Relaxed structures: Sc3RuCo2Sn3

Films of Sc3RuCo2Sn3 with (10-10) faces were cut to different thicknesses. Each has the bulk's composition, and bare surfaces. Indices refer to the conventional cell of the ordered crystal (P-62m). The in-plane lattice was held at the bulk's, and all atoms relaxed.

The (10-10) surface of Sc3RuCo2Sn3 (P-62m), 6.4 Å film, spin-polarized, relaxed in PBEsol:
9
Lattice="7.3899 0 0 0 3.3016 0 0 0 17.9644" pbc="T T F"
Sc 5.415 0 6.577
Sn 2.6 1.651 6.918
Co 7.327 1.651 7.083
Sc 0.765 0 8.982
Ru 3.551 0 8.982
Sn 5.645 1.651 8.982
Co 7.327 1.651 10.881
Sn 2.6 1.651 11.047
Sc 5.415 0 11.387

The (10-10) surface of Sc3RuCo2Sn3 (P-62m), 12.8 Å film, spin-polarized, relaxed in PBEsol:
18
Lattice="7.3899 0 0 0 3.3016 0 0 0 24.3604" pbc="T T F"
Sc 5.41 0 6.722
Sn 2.529 1.651 6.806
Co 7.336 1.651 7.133
Ru 3.64 0 8.803
Sc 0.795 0 8.959
Sn 5.751 1.651 9.165
Sn 2.676 1.651 10.735
Co 0.007 1.651 11.173
Sc 5.111 0 11.588
Sc 1.416 0 12.772
Co 3.702 1.651 13.187
Sn 6.371 1.651 13.625
Sn 2.056 1.651 15.196
Sc 4.49 0 15.401
Ru 7.335 0 15.558
Co 3.641 1.651 17.228
Sc 1.715 0 17.638
Sn 6.223 1.651 17.555

The (10-10) surface of Sc3RuCo2Sn3 (P-62m), 19.2 Å film, spin-polarized, relaxed in PBEsol:
27
Lattice="7.3899 0 0 0 3.3016 0 0 0 30.7564" pbc="T T F"
Sc 5.397 0 6.713
Sn 2.522 1.651 6.811
Co 7.316 1.651 7.122
Ru 3.617 0 8.816
Sc 0.78 0 8.969
Sn 5.734 1.651 9.153
Sn 2.641 1.651 10.758
Co 0.014 1.651 11.13
Sc 5.075 0 11.557
Sc 1.48 0 12.871
Co 3.712 1.651 13.213
Sn 6.369 1.651 13.54
Ru 0.038 0 15.378
Sc 4.55 0 15.378
Sn 2.169 1.651 15.378
Sn 6.369 1.651 17.216
Co 3.712 1.651 17.543
Sc 1.48 0 17.886
Sc 5.075 0 19.199
Co 0.014 1.651 19.626
Sn 2.641 1.651 19.998
Sn 5.734 1.651 21.603
Sc 0.78 0 21.787
Ru 3.617 0 21.94
Co 7.316 1.651 23.635
Sn 2.522 1.651 23.946
Sc 5.397 0 24.044
